Relaxed structures: Ba2GaAl

One point defect at a time was put into Ba2GaAl: Al vacancy; Ga-on-Al antisite; Ga vacancy. The perfect cell has 28 atoms. Its lattice was held, and the atoms relaxed.

A neutral Al vacancy in Ba2GaAl (R3m), 28-atom cell, relaxed in r2SCAN:
{"group": "R3", "cell": {"a": 11.9, "c": 27.828}, "sites": [["Al", "9b", 0.045, 0.233, 0.9934], ["Al", "9b", 0.1412, 0.707, 0.3262], ["Ba", "3a", 0, 0, 0.5704], ["Ba", "3a", 0, 0, 0.7469], ["Ba", "9b", 0.0449, 0.2274, 0.4058], ["Ba", "9b", 0.0454, 0.2279, 0.2464], ["Ba", "9b", 0.1461, 0.7186, 0.7488], ["Ba", "9b", 0.1466, 0.7189, 0.5716], ["Ga", "3a", 0, 0, 0.9933], ["Ga", "9b", 0.0431, 0.2356, 0.6594], ["Ga", "9b", 0.1306, 0.7181, 0.993]]}

A neutral Al vacancy in Ba2GaAl (R3m), 28-atom cell, relaxed in PBEsol:
{"group": "R3", "cell": {"a": 11.735, "c": 27.05}, "sites": [["Al", "9b", 0.0421, 0.8087, 0.7688], ["Al", "9b", 0.1443, 0.4329, 0.102], ["Ba", "3a", 0, 0, 0.6801], ["Ba", "3a", 0, 0, 0.8587], ["Ba", "9b", 0.0507, 0.8118, 0.3454], ["Ba", "9b", 0.051, 0.8117, 0.525], ["Ba", "9b", 0.1488, 0.4368, 0.8513], ["Ba", "9b", 0.1489, 0.4373, 0.6869], ["Ga", "3a", 0, 0, 0.4355], ["Ga", "9b", 0.0504, 0.8015, 0.1023], ["Ga", "9b", 0.1417, 0.4306, 0.4358]]}

A neutral Ga-on-Al antisite in Ba2GaAl (R3m), 28-atom cell, relaxed in r2SCAN:
{"group": "R3", "cell": {"a": 11.9, "c": 27.828}, "sites": [["Al", "9b", 0.0478, 0.2381, 0.9931], ["Al", "9b", 0.1431, 0.7144, 0.3264], ["Ba", "3a", 0, 0, 0.5728], ["Ba", "3a", 0, 0, 0.7466], ["Ba", "9b", 0.0469, 0.2356, 0.4123], ["Ba", "9b", 0.0471, 0.2356, 0.2403], ["Ba", "9b", 0.1433, 0.7152, 0.5727], ["Ba", "9b", 0.1434, 0.715, 0.7467], ["Ga", "3a", 0, 0, 0.3265], ["Ga", "3a", 0, 0, 0.9929], ["Ga", "9b", 0.0477, 0.2383, 0.6596], ["Ga", "9b", 0.1429, 0.7141, 0.9929]]}

A neutral Ga-on-Al antisite in Ba2GaAl (R3m), 28-atom cell, relaxed in PBEsol:
{"group": "R3", "cell": {"a": 11.735, "c": 27.05}, "sites": [["Al", "9b", 0.0479, 0.8096, 0.7688], ["Al", "9b", 0.143, 0.4284, 0.1022], ["Ba", "3a", 0, 0, 0.6806], ["Ba", "3a", 0, 0, 0.8571], ["Ba", "9b", 0.0478, 0.8096, 0.3472], ["Ba", "9b", 0.0479, 0.8096, 0.5239], ["Ba", "9b", 0.1443, 0.4305, 0.6813], ["Ba", "9b", 0.1443, 0.4304, 0.8565], ["Ga", "3a", 0, 0, 0.1021], ["Ga", "3a", 0, 0, 0.4357], ["Ga", "9b", 0.0473, 0.8103, 0.1023], ["Ga", "9b", 0.1429, 0.4283, 0.4357]]}

A neutral Ga vacancy in Ba2GaAl (R3m), 28-atom cell, relaxed in r2SCAN:
{"group": "R3", "cell": {"a": 11.9, "c": 27.828}, "sites": [["Al", "3a", 0, 0, 0.4688], ["Al", "9b", 0.0512, 0.2526, 0.1359], ["Al", "9b", 0.1434, 0.713, 0.4694], ["Ba", "3a", 0, 0, 0.715], ["Ba", "3a", 0, 0, 0.891], ["Ba", "9b", 0.05, 0.239, 0.3805], ["Ba", "9b", 0.0508, 0.2391, 0.5574], ["Ba", "9b", 0.1456, 0.7124, 0.7196], ["Ba", "9b", 0.146, 0.7131, 0.8858], ["Ga", "9b", 0.0441, 0.2343, 0.8025], ["Ga", "9b", 0.1435, 0.711, 0.1357]]}

A neutral Ga vacancy in Ba2GaAl (R3m), 28-atom cell, relaxed in PBEsol:
{"group": "R3", "cell": {"a": 11.735, "c": 27.05}, "sites": [["Al", "3a", 0, 0, 0.8165], ["Al", "9b", 0.0477, 0.8107, 0.4832], ["Al", "9b", 0.1381, 0.4219, 0.8163], ["Ba", "3a", 0, 0, 0.3943], ["Ba", "3a", 0, 0, 0.5727], ["Ba", "9b", 0.0461, 0.8112, 0.0636], ["Ba", "9b", 0.0468, 0.8108, 0.2357], ["Ba", "9b", 0.1427, 0.4286, 0.5728], ["Ba", "9b", 0.1432, 0.4267, 0.3937], ["Ga", "9b", 0.0452, 0.8094, 0.8165], ["Ga", "9b", 0.1435, 0.4305, 0.1501]]}
